Relaxed structures: Hg2Zn3Se4Te

Films of Hg2Zn3Se4Te with (010) faces were cut to different thicknesses. Each has the bulk's composition, and bare surfaces. Indices refer to the conventional cell of the ordered crystal (Imm2). The in-plane lattice was held at the bulk's, and all atoms relaxed.

The (010) surface of Hg2Zn3Se4Te (Imm2), 4.2 Å film, relaxed in r2SCAN (VASP):
20
Lattice="30.025 0 0 0 4.1875 0 0 0 15.0926" pbc="T T F"
Te 16.554 0 6.02
Se 10.05 0 6.249
Se 28.266 0 6.207
Se 4.346 0 6.478
Se 22.292 0 6.509
Zn 9.111 2.094 7.08
Hg 15.211 2.094 7.219
Hg 27.066 2.094 7.219
Zn 3.431 2.094 7.337
Zn 21.305 2.094 7.267
Zn 6.293 0 7.825
Zn 18.444 0 7.756
Hg 0.199 0 7.874
Hg 12.053 0 7.874
Zn 24.124 0 8.013
Se 7.279 2.094 8.584
Se 19.358 2.094 8.615
Se 25.063 2.094 8.844
Se 13.254 2.094 8.886
Te 1.541 2.094 9.073

The (010) surface of Hg2Zn3Se4Te (Imm2), 4.2 Å film, relaxed in PBEsol (VASP):
20
Lattice="29.7999 0 0 0 4.1633 0 0 0 15.0926" pbc="T T F"
Te 16.421 0 6.028
Se 9.98 0 6.241
Se 28.046 0 6.208
Se 4.319 0 6.463
Se 22.13 0 6.487
Zn 9.044 2.082 7.087
Hg 15.089 2.082 7.22
Hg 26.856 2.082 7.217
Zn 3.414 2.082 7.343
Zn 21.151 2.082 7.271
Zn 18.313 0 7.75
Zn 6.251 0 7.821
Hg 0.189 0 7.873
Hg 11.956 0 7.875
Zn 23.944 0 8.005
Se 7.23 2.082 8.606
Se 19.219 2.082 8.63
Se 13.146 2.082 8.885
Se 24.88 2.082 8.852
Te 1.521 2.082 9.064

The (010) surface of Hg2Zn3Se4Te (Imm2), 6.3 Å film, relaxed in r2SCAN (VASP):
30
Lattice="30.025 0 0 0 4.1875 0 0 0 17.1853" pbc="T T F"
Te 16.837 0 6.231
Se 10.132 0 6.258
Se 28.396 0 6.252
Se 4.763 0 6.447
Se 22.38 0 6.45
Zn 3.644 2.094 6.949
Zn 9.096 2.094 6.901
Hg 15.22 2.094 6.948
Hg 27.011 2.094 6.903
Zn 21.29 2.094 6.997
Zn 5.964 0 8.593
Hg 11.432 0 8.593
Zn 18.046 0 8.593
Zn 23.593 0 8.593
Hg 29.694 0 8.593
Te 1.622 2.094 8.593
Se 7.364 2.094 8.593
Se 13.18 2.094 8.593
Se 19.47 2.094 8.593
Se 24.99 2.094 8.593
Zn 3.644 2.094 10.237
Hg 15.22 2.094 10.237
Zn 21.29 2.094 10.189
Zn 9.096 2.094 10.284
Hg 27.011 2.094 10.283
Se 4.763 0 10.739
Se 22.38 0 10.735
Se 10.132 0 10.928
Se 28.396 0 10.933
Te 16.837 0 10.954

The (010) surface of Hg2Zn3Se4Te (Imm2), 6.3 Å film, relaxed in PBEsol (VASP):
30
Lattice="29.7999 0 0 0 4.1633 0 0 0 17.1853" pbc="T T F"
Te 16.713 0 6.238
Se 10.068 0 6.272
Se 28.194 0 6.263
Se 4.725 0 6.439
Se 22.23 0 6.448
Zn 9.027 2.082 6.931
Hg 26.82 2.082 6.924
Zn 3.609 2.082 6.963
Hg 15.11 2.082 6.968
Zn 21.141 2.082 7.018
Zn 5.885 0 8.593
Hg 11.354 0 8.593
Zn 17.894 0 8.593
Zn 23.41 0 8.593
Hg 29.469 0 8.593
Te 1.592 2.082 8.593
Se 7.279 2.082 8.593
Se 13.077 2.082 8.593
Se 19.311 2.082 8.593
Se 24.805 2.082 8.593
Zn 3.609 2.082 10.222
Hg 15.11 2.082 10.217
Zn 21.141 2.082 10.167
Zn 9.027 2.082 10.255
Hg 26.82 2.082 10.261
Se 4.725 0 10.746
Se 22.23 0 10.738
Se 10.068 0 10.913
Te 16.713 0 10.947
Se 28.194 0 10.923

The (010) surface of Hg2Zn3Se4Te (Imm2), 8.4 Å film, relaxed in r2SCAN (VASP):
40
Lattice="30.025 0 0 0 4.1875 0 0 0 19.2779" pbc="T T F"
Se 28.217 0 5.925
Se 10.065 0 6.343
Te 16.741 0 6.312
Se 4.878 0 6.391
Se 22.291 0 6.388
Zn 3.786 2.094 6.937
Hg 26.966 2.094 6.913
Zn 9.111 2.094 7.14
Zn 21.301 2.094 7.089
Hg 15.262 2.094 7.345
Hg 29.999 0 7.77
Hg 11.796 0 8.292
Zn 23.734 0 8.347
Zn 6.025 0 8.539
Zn 18.171 0 8.473
Te 1.698 2.094 8.476
Se 25.046 2.094 8.614
Se 19.528 2.094 8.733
Se 7.364 2.094 8.783
Se 13.283 2.094 8.996
Se 28.295 0 10.282
Se 4.516 0 10.545
Se 22.376 0 10.495
Se 10.034 0 10.664
Zn 21.037 2.094 10.739
Te 16.71 0 10.802
Zn 3.159 2.094 10.805
Zn 8.722 2.094 10.931
Hg 26.809 2.094 10.986
Hg 14.987 2.094 11.508
Hg 0.25 0 11.933
Zn 24.124 0 12.138
Zn 6.288 0 12.189
Zn 18.799 0 12.34
Hg 11.953 0 12.365
Se 7.279 2.094 12.89
Se 19.891 2.094 12.887
Se 25.077 2.094 12.935
Te 1.728 2.094 12.966
Se 13.205 2.094 13.353

The (010) surface of Hg2Zn3Se4Te (Imm2), 8.4 Å film, relaxed in PBEsol (VASP):
40
Lattice="29.7999 0 0 0 4.1633 0 0 0 19.2779" pbc="T T F"
Se 28.026 0 5.942
Te 16.623 0 6.33
Se 4.843 0 6.379
Se 10.048 0 6.379
Se 22.122 0 6.401
Zn 3.748 2.082 6.944
Hg 26.777 2.082 6.893
Zn 21.138 2.082 7.135
Zn 9.083 2.082 7.172
Hg 15.159 2.082 7.354
Hg 29.721 0 7.875
Hg 11.675 0 8.406
Zn 23.541 0 8.361
Zn 5.967 0 8.527
Zn 18.011 0 8.51
Te 1.673 2.082 8.478
Se 24.866 2.082 8.599
Se 7.309 2.082 8.782
Se 19.366 2.082 8.763
Se 13.204 2.082 9.014
Se 28.104 0 10.264
Se 4.466 0 10.515
Se 22.209 0 10.496
Se 9.966 0 10.679
Te 16.573 0 10.8
Zn 3.111 2.082 10.768
Zn 20.867 2.082 10.751
Zn 8.641 2.082 10.917
Hg 26.575 2.082 10.872
Hg 14.822 2.082 11.403
Hg 0.259 0 11.924
Zn 6.238 0 12.142
Zn 23.983 0 12.106
Zn 18.648 0 12.334
Hg 11.877 0 12.385
Te 1.723 2.082 12.948
Se 7.222 2.082 12.877
Se 19.743 2.082 12.899
Se 24.947 2.082 12.899
Se 13.126 2.082 13.336
